Relaxed structures: HfSn2Se6

One point defect at a time was put into HfSn2Se6: Hf-on-Sn antisite; Cu interstitial. The perfect cell has 27 atoms. Its lattice was held, and the atoms relaxed.

A neutral Hf-on-Sn antisite in HfSn2Se6 (C2/m), 27-atom cell, relaxed in PBE+D3(BJ) (VASP):
27
Lattice="-2.3245 0 8.537 -6.985 -5.6957 -0.2379 6.985 -5.6957 0.2379" pbc="T T T"
Hf -0.099 -9.48 0.014
Hf -0.062 -5.696 0.025
Hf -0.099 -1.911 0.014
Se -4.596 -7.603 0.9
Se -4.596 -3.789 0.9
Se 2.42 -5.696 1.161
Se -0.93 -7.586 1.676
Se -0.93 -3.806 1.676
Se 6.091 -5.696 1.942
Sn -5.375 -5.696 2.65
Sn 1.595 -7.583 2.919
Sn 1.595 -3.809 2.919
Se -2.95 -9.552 3.943
Se -2.917 -5.696 3.88
Se -2.95 -1.839 3.943
Se 0.696 -9.493 4.611
Se 0.711 -5.696 4.647
Se 0.696 -1.898 4.611
Sn -3.818 -7.599 5.581
Sn -3.818 -3.793 5.581
Hf 3.136 -5.696 5.955
Se -8.473 -5.696 6.639
Se -1.425 -7.604 6.906
Se -1.425 -3.788 6.906
Se -4.757 -5.696 7.298
Se 2.193 -7.574 7.574
Se 2.193 -3.817 7.574

A neutral Cu interstitial in HfSn2Se6 (C2/m), 27-atom cell, relaxed in PBE+D3(BJ) (VASP):
28
Lattice="-2.3245 0 8.537 -6.985 -5.6957 -0.2379 6.985 -5.6957 0.2379" pbc="T T T"
Hf 0.13 -5.764 0.059
Se -4.603 -7.668 1.007
Se -4.603 -3.859 1.007
Se 2.422 -5.764 1.257
Se -0.993 -7.686 1.584
Se -0.993 -3.841 1.584
Se 6.048 -5.764 1.851
Sn -5.569 -5.764 2.769
Sn 1.312 -7.643 2.989
Sn 1.312 -3.884 2.989
Se -3.166 -9.675 3.914
Se -3.059 -5.764 3.876
Se -3.166 -1.852 3.914
Se 0.317 -5.764 4.645
Se 0.535 -9.57 4.711
Se 0.535 -1.957 4.711
Sn -3.908 -7.716 5.571
Sn -3.908 -3.811 5.571
Sn 2.671 -5.764 5.904
Se -8.598 -5.764 6.45
Se -1.456 -7.663 6.865
Se -1.456 -3.864 6.865
Se -4.625 -5.764 7.321
Se 2.19 -7.718 7.696
Se 2.19 -3.809 7.696
Cu -6.843 -5.764 8.014
Hf -2.284 -9.611 8.498
Hf -2.284 -1.916 8.498
